Relaxed structures: VReS4

In VReS4 at 2 GPa, every V atom was replaced by Ti, Nb or W. Each began in the structure of VReS4, and the atoms and the lattice relaxed at 2 GPa within its symmetry.

NbReS4 (P-6m2), at 2 GPa, relaxed in rev-vdW-DF2 (VASP):
{"group": "P-6m2", "cell": {"a": 3.253, "c": 11.558}, "sites": [["Nb", "1a", 0, 0, 0], ["Re", "1d", "1/3", "2/3", 0.5], ["S", "2g", 0, 0, 0.3708], ["S", "2h", "1/3", "2/3", 0.1372]]}
